Crystal record: AuIrO2 (P63/mmc)

AuIrO2 was modelled from AuRhO2 (P63/mmc) by replacing Rh by Ir.

Structure relaxed by r2SCAN in the program VASP. Also run on that structure: the hybrid HSE06 (Quantum ESPRESSO).

Computing times, on virtual CPUs of a shared Intel Xeon server
Method | k-points | One run
r2SCAN (VASP) | 9×9×2 | not given
rSCAN (GPAW) | 9×9×2 | 5.3 min on 2 CPUs
HSE06 (Quantum ESPRESSO) | 5×5×1 | not given
HSE12s (VASP) | 5×5×1 | not given
One run is the wall time to compute the 8-atom cell from scratch, at fixed geometry with those k-points, plus any analysis of its bands, orbitals and charges, which differs between methods.

The HSE06 k-mesh misses a band edge, which was reached by a step of 0.14 eV along the r2SCAN bands. Spin-orbit coupling is left out of the gap, though the crystal holds Ir. A mobility here is the drift mobility that phonons alone allow, with no impurities, defects or alloy disorder; a Hall mobility can be 0.6 to 2 times that. It is from the Boltzmann equation at the r2SCAN geometry, with bands fitted to a separate HSE06 run and spin–orbit coupling added. The phonons and couplings are PBEsol's, as the program for them takes no meta-GGA. The phonons are adjusted to match the speeds of sound and zone-centre vibrations of r2SCAN (VASP), and PBEsol's permittivity is lowered by a rule tuned to measured ones. In tests with r2SCAN the mobility was 0.7 to 1.2 times the highest measured one for the purest crystals (Si, Ge, GaAs and InP). Across 33 crystals this ratio was typically 1.3, as it was with PBEsol, and between 0.8 and 5 in four cases out of five. A change of under about 10% can be numerical.

Property | Method and value
Band gap (eV) | r2SCAN gives 1.00, HSE06 gives 1.97
Formation energy (eV/atom) | r2SCAN gives −0.441
Volume per atom (Å³) | r2SCAN gives 13.29
Electron mobility at 300 K (mean over directions), in cm²/(V s) | r2SCAN gives 131

In r2SCAN the gap is indirect; the valence edge is mainly Ir d and Au d. N12 in the program VASP disagrees on the formation energy, giving −0.230 eV/atom. The machine-learned potential SevenNet-l3i5 disagrees on the formation energy, giving −0.237 eV/atom.

At 0 K, r2SCAN finds no imaginary vibration at the zone centre.

The crystal is hexagonal (P63/mmc). Its primitive cell in extended XYZ format, in Å:
8
Lattice="3.1877 0 0 -1.5939 2.7607 0 0 0 12.0843" pbc="T T T"
O 0 1.84 0.95
O 1.594 0.92 11.134
O 1.594 0.92 6.992
O 0 1.84 5.092
Ir 0 0 0
Ir 0 0 6.042
Au 0 1.84 3.021
Au 1.594 0.92 9.063